Relaxed structures from a DFT study of C on N's site in BN (F-43m)

They can include metastable forms, forms that only their symmetry keeps from distorting, and reference structures, such as a clean host or a free molecule. Many lattices were held, and may come from another functional.

A supercell with the defect (32 B, 1 C and 31 N atoms, charge -1), relaxed in r2SCAN:
64
Lattice="0 7.2267 0 -7.2267 0 0 0 0 7.2267" pbc="T T T"
B -7.218 0.008 0.007
B -5.427 1.8 0.007
B -3.612 3.614 0.003
B -1.806 5.421 0.003
C -6.324 0.902 0.904
N -2.711 0.902 0.904
N -4.504 2.722 0.904
N -0.918 2.722 0.904
N -6.324 4.516 0.904
N -2.711 4.516 0.904
N -4.504 6.309 0.904
N -0.918 6.309 0.904
B -5.426 0.008 1.798
B -1.801 0 1.806
B -7.218 1.8 1.798
B -3.617 1.808 1.806
B -5.419 3.61 1.806
B -1.806 3.614 1.801
B -3.612 5.421 1.801
B 0 5.425 1.806
N -4.504 0.902 2.724
N -0.918 0.902 2.724
N -6.324 2.722 2.724
N -2.71 2.711 2.713
N -4.516 4.516 2.713
N -0.906 4.515 2.713
N -6.324 6.309 2.724
N -2.712 6.321 2.713
B -3.612 0.005 3.613
B 0 0 3.608
B -5.419 1.808 3.608
B -1.806 1.803 3.613
B -7.221 3.614 3.613
B -3.613 3.614 3.612
B -5.423 5.421 3.613
B -1.805 5.422 3.612
N -6.324 0.902 4.518
N -2.711 0.902 4.518
N -4.516 2.711 4.518
N -0.906 2.711 4.517
N -6.324 4.516 4.518
N -2.711 4.516 4.518
N -4.516 6.321 4.517
N -0.906 6.321 4.518
B -5.418 0 5.423
B -1.806 0.005 5.419
B -3.612 1.803 5.419
B 0 1.808 5.423
B -5.423 3.614 5.419
B -1.805 3.613 5.42
B -7.221 5.421 5.419
B -3.613 5.422 5.42
N -4.504 0.902 6.311
N -0.918 0.902 6.311
N -6.324 2.722 6.311
N -2.712 2.711 6.323
N -4.516 4.515 6.323
N -0.906 4.516 6.323
N -6.324 6.309 6.311
N -2.71 6.321 6.323
B -3.617 0 7.225
B -1.801 1.808 7.225
B 0 3.61 7.225
B -5.418 5.425 7.225

A supercell with the defect (108 B, 1 C and 107 N atoms, charge -1), relaxed in r2SCAN:
216
Lattice="0 10.84 0 -10.84 0 0 0 0 10.84" pbc="T T T"
B -10.832 0.008 0.007
B -7.233 -0.001 -0.001
B -3.611 0.001 0.001
B -9.041 1.799 0.008
B -5.423 1.806 0.001
B -1.8 1.808 -0.001
B -7.227 3.613 0.006
B -3.613 3.614 -0.001
B -0.001 3.607 -0.001
B -9.034 5.417 0.001
B -5.42 5.42 0.001
B -1.807 5.42 -0.001
B -7.226 7.227 -0.001
B -3.614 7.226 0.001
B 0.001 7.229 0.001
B -9.032 9.04 -0.001
B -5.42 9.033 -0.001
B -1.806 9.034 0.006
C -9.937 0.903 0.904
N -6.323 0.903 0.903
N -2.71 0.903 0.903
N -8.115 2.725 0.904
N -4.517 2.711 0.903
N -0.918 2.725 0.903
N -9.937 4.517 0.903
N -6.319 4.521 0.904
N -2.715 4.521 0.903
N -8.129 6.323 0.903
N -4.517 6.323 0.903
N -0.904 6.323 0.903
N -9.937 8.13 0.903
N -6.319 8.125 0.903
N -2.715 8.125 0.904
N -8.115 9.922 0.903
N -4.517 9.936 0.903
N -0.918 9.922 0.904
B -9.041 0.008 1.799
B -5.423 0.001 1.806
B -1.8 -0.001 1.807
B -10.832 1.799 1.799
B -7.233 1.808 1.808
B -3.611 1.806 1.806
B -9.032 3.607 1.808
B -5.42 3.614 1.807
B -1.806 3.613 1.801
B -7.226 5.42 1.807
B -3.614 5.421 1.806
B 0.001 5.417 1.806
B -9.034 7.229 1.806
B -5.42 7.226 1.806
B -1.807 7.227 1.807
B -7.227 9.034 1.801
B -3.613 9.033 1.807
B -0.001 9.04 1.807
N -8.115 0.904 2.725
N -4.517 0.903 2.711
N -0.918 0.902 2.725
N -9.936 2.725 2.725
N -6.32 2.713 2.713
N -2.712 2.711 2.711
N -8.127 4.521 2.713
N -4.516 4.518 2.711
N -0.904 4.519 2.711
N -9.937 6.323 2.711
N -6.322 6.324 2.711
N -2.711 6.323 2.711
N -8.129 8.128 2.711
N -4.517 8.129 2.711
N -0.906 8.126 2.713
N -9.938 9.922 2.725
N -6.321 9.936 2.711
N -2.714 9.934 2.713
B -7.227 0.006 3.613
B -3.613 -0.001 3.614
B -0.001 -0.001 3.606
B -9.032 1.808 3.606
B -5.42 1.808 3.614
B -1.806 1.801 3.613
B -10.834 3.613 3.613
B -7.226 3.614 3.614
B -3.612 3.612 3.612
B -9.032 5.42 3.614
B -5.42 5.42 3.613
B -1.805 5.419 3.612
B -7.228 7.228 3.612
B -3.613 7.227 3.613
B -0.001 7.227 3.614
B -9.039 9.034 3.613
B -5.421 9.035 3.612
B -1.807 9.033 3.614
N -9.937 0.903 4.517
N -6.319 0.904 4.522
N -2.715 0.903 4.522
N -8.127 2.713 4.521
N -4.516 2.711 4.518
N -0.904 2.711 4.519
N -9.936 4.521 4.522
N -6.322 4.518 4.518
N -2.71 4.517 4.517
N -8.129 6.324 4.518
N -4.517 6.323 4.517
N -0.904 6.323 4.518
N -9.937 8.125 4.522
N -6.323 8.13 4.517
N -2.712 8.128 4.518
N -8.129 9.936 4.519
N -4.517 9.936 4.518
N -0.906 9.934 4.521
B -9.034 0.001 5.417
B -5.419 0.001 5.42
B -1.807 -0.001 5.42
B -7.226 1.808 5.42
B -3.614 1.806 5.42
B 0.001 1.806 5.417
B -9.032 3.614 5.42
B -5.42 3.613 5.42
B -1.805 3.612 5.419
B -7.227 5.42 5.42
B -3.613 5.42 5.419
B 0.001 5.421 5.42
B -9.034 7.226 5.42
B -5.42 7.227 5.42
B -1.806 7.227 5.42
B -7.228 9.035 5.419
B -3.613 9.034 5.42
B -0.001 9.033 5.42
N -8.129 0.903 6.323
N -4.517 0.903 6.323
N -0.904 0.903 6.323
N -9.937 2.711 6.323
N -6.322 2.711 6.324
N -2.711 2.711 6.323
N -8.129 4.518 6.324
N -4.517 4.517 6.323
N -0.904 4.518 6.323
N -9.937 6.323 6.323
N -6.323 6.323 6.323
N -2.711 6.323 6.323
N -8.129 8.129 6.323
N -4.517 8.129 6.323
N -0.904 8.129 6.324
N -9.937 9.936 6.323
N -6.322 9.936 6.323
N -2.711 9.936 6.324
B -7.226 -0.001 7.226
B -3.614 0.001 7.226
B 0.001 0.001 7.229
B -9.034 1.806 7.229
B -5.42 1.806 7.226
B -1.807 1.808 7.226
B -7.228 3.612 7.228
B -3.613 3.613 7.227
B -0.001 3.614 7.226
B -9.034 5.42 7.226
B -5.42 5.42 7.227
B -1.807 5.42 7.227
B -7.227 7.227 7.227
B -3.613 7.227 7.227
B 0.001 7.226 7.226
B -9.032 9.033 7.226
B -5.42 9.034 7.227
B -1.805 9.035 7.228
N -9.937 0.903 8.13
N -6.319 0.903 8.125
N -2.715 0.904 8.125
N -8.129 2.711 8.128
N -4.517 2.711 8.129
N -0.906 2.713 8.126
N -9.937 4.521 8.125
N -6.323 4.517 8.13
N -2.712 4.518 8.129
N -8.129 6.323 8.129
N -4.517 6.323 8.129
N -0.904 6.324 8.129
N -9.936 8.125 8.125
N -6.322 8.128 8.129
N -2.71 8.13 8.13
N -8.127 9.934 8.126
N -4.516 9.936 8.129
N -0.904 9.936 8.128
B -9.032 -0.001 9.04
B -5.42 -0.001 9.033
B -1.806 0.006 9.034
B -7.227 1.801 9.034
B -3.613 1.808 9.033
B -0.001 1.808 9.04
B -9.039 3.613 9.034
B -5.421 3.612 9.035
B -1.807 3.614 9.033
B -7.228 5.419 9.035
B -3.613 5.42 9.033
B -0.001 5.42 9.033
B -9.032 7.227 9.033
B -5.42 7.227 9.033
B -1.805 7.228 9.035
B -10.834 9.034 9.034
B -7.226 9.033 9.033
B -3.612 9.035 9.035
N -8.115 0.902 9.922
N -4.517 0.903 9.936
N -0.918 0.904 9.922
N -9.938 2.725 9.922
N -6.321 2.711 9.936
N -2.714 2.713 9.934
N -8.129 4.519 9.936
N -4.517 4.518 9.936
N -0.906 4.521 9.934
N -9.937 6.323 9.936
N -6.322 6.323 9.936
N -2.711 6.324 9.936
N -8.127 8.126 9.934
N -4.516 8.129 9.936
N -0.904 8.128 9.936
N -9.936 9.922 9.922
N -6.319 9.934 9.934
N -2.712 9.936 9.936

A supercell with the defect (32 B, 1 C and 31 N atoms, charge -1), relaxed in HSE06 with r2SCAN's correction to the forces for the k-mesh:
64
Lattice="0 7.1949 0 -7.1949 0 0 0 0 7.1949" pbc="T T T"
B -7.189 0.006 0.004
B -5.4 1.795 0.004
B -3.596 3.599 0.003
B -1.798 5.396 0.003
C -6.296 0.898 0.9
N -2.699 0.898 0.9
N -4.485 2.71 0.9
N -0.913 2.71 0.901
N -6.296 4.496 0.9
N -2.699 4.496 0.9
N -4.485 6.282 0.901
N -0.913 6.281 0.9
B -5.4 0.006 1.793
B -1.793 0.001 1.798
B -7.189 1.795 1.793
B -3.601 1.8 1.798
B -5.395 3.594 1.798
B -1.798 3.599 1.794
B -3.596 5.396 1.794
B 0.001 5.402 1.798
N -4.485 0.898 2.712
N -0.913 0.899 2.712
N -6.297 2.71 2.712
N -2.699 2.699 2.701
N -4.496 4.496 2.701
N -0.902 4.495 2.701
N -6.296 6.281 2.712
N -2.699 6.293 2.701
B -3.596 0.005 3.597
B 0.001 0.001 3.592
B -5.395 1.8 3.592
B -1.798 1.796 3.597
B -7.19 3.599 3.597
B -3.597 3.597 3.596
B -5.399 5.396 3.597
B -1.797 5.398 3.596
N -6.296 0.898 4.498
N -2.699 0.898 4.498
N -4.496 2.699 4.498
N -0.902 2.699 4.497
N -6.296 4.496 4.498
N -2.699 4.496 4.498
N -4.496 6.293 4.497
N -0.902 6.293 4.498
B -5.395 0.001 5.4
B -1.798 0.005 5.395
B -7.194 1.8 5.4
B -3.596 1.796 5.395
B -5.399 3.599 5.395
B -1.797 3.597 5.396
B -7.19 5.396 5.395
B -3.597 5.398 5.396
N -4.485 0.899 6.283
N -0.913 0.898 6.283
N -6.296 2.71 6.283
N -2.699 2.699 6.295
N -4.496 4.495 6.295
N -0.902 4.496 6.295
N -6.297 6.281 6.283
N -2.699 6.293 6.295
B -3.601 0.001 7.194
B -1.793 1.8 7.194
B -7.194 3.594 7.194
B -5.395 5.402 7.194

A supercell with the defect (32 B, 1 C and 31 N atoms, charge -1), relaxed in PBEsol with r2SCAN's correction to the forces for the k-mesh:
64
Lattice="0 7.2134 0 -7.2134 0 0 0 0 7.2134" pbc="T T T"
B -7.207 0.006 0.004
B -5.414 1.799 0.004
B -3.605 3.608 0.003
B -1.803 5.41 0.003
C -6.313 0.901 0.903
N -2.706 0.901 0.903
N -4.496 2.717 0.902
N -0.916 2.717 0.903
N -6.313 4.507 0.903
N -2.706 4.507 0.903
N -4.496 6.298 0.903
N -0.916 6.298 0.902
B -5.414 0.006 1.797
B -1.798 0.001 1.803
B -7.207 1.799 1.797
B -3.61 1.805 1.803
B -5.409 3.603 1.803
B -1.803 3.608 1.798
B -7.213 5.416 1.803
B -3.605 5.41 1.798
N -4.496 0.9 2.719
N -0.916 0.901 2.719
N -6.313 2.717 2.719
N -2.706 2.705 2.708
N -4.508 4.508 2.708
N -0.904 4.507 2.708
N -6.312 6.298 2.719
N -2.706 6.309 2.708
B -7.213 0.001 3.601
B -3.605 0.005 3.606
B -5.409 1.805 3.601
B -1.803 1.8 3.606
B -7.208 3.608 3.606
B -3.607 3.607 3.605
B -5.413 5.41 3.606
B -1.801 5.412 3.605
N -6.313 0.901 4.509
N -2.706 0.901 4.509
N -4.508 2.705 4.51
N -0.904 2.705 4.509
N -6.313 4.507 4.509
N -2.706 4.507 4.509
N -4.508 6.309 4.509
N -0.904 6.309 4.51
B -5.409 0.001 5.414
B -1.803 0.005 5.408
B -7.213 1.805 5.414
B -3.605 1.8 5.408
B -5.413 3.608 5.408
B -1.801 3.607 5.41
B -7.208 5.41 5.408
B -3.607 5.412 5.41
N -4.496 0.901 6.3
N -0.916 0.9 6.3
N -6.312 2.717 6.3
N -2.706 2.705 6.311
N -4.508 4.507 6.311
N -0.904 4.508 6.311
N -6.313 6.298 6.3
N -2.706 6.309 6.311
B -3.61 0.001 7.212
B -1.798 1.805 7.212
B -7.213 3.603 7.212
B -5.409 5.416 7.212
